Relaxed structures: GeSb2Se2Te2

In GeSb2Se2Te2, every Sb atom was replaced by Sc or Bi. Each began in the structure of GeSb2Se2Te2, and the atoms and the lattice relaxed within its symmetry.

GeSb2Se2Te2 (I-4m2), unstable to distortion according to a learned potential, relaxed in optB86b-vdW (VASP):
{"group": "I-4m2", "cell": {"a": 5.881, "c": 11.958}, "sites": [["Ge", "2a", 0, 0, 0], ["Sb", "2b", 0, 0, 0.5], ["Sb", "2d", 0, 0.5, 0.75], ["Se", "4f", 0, 0.5, 0.5059], ["Te", "4e", 0, 0, 0.2467]]}

GeBi2Se2Te2 (I-4m2), unstable to distortion according to a learned potential, relaxed in optB86b-vdW (VASP):
{"group": "I-4m2", "cell": {"a": 6.001, "c": 12.089}, "sites": [["Bi", "2b", 0, 0, 0.5], ["Bi", "2d", 0, 0.5, 0.75], ["Ge", "2a", 0, 0, 0], ["Se", "4f", 0, 0.5, 0.5028], ["Te", "4e", 0, 0, 0.2433]]}
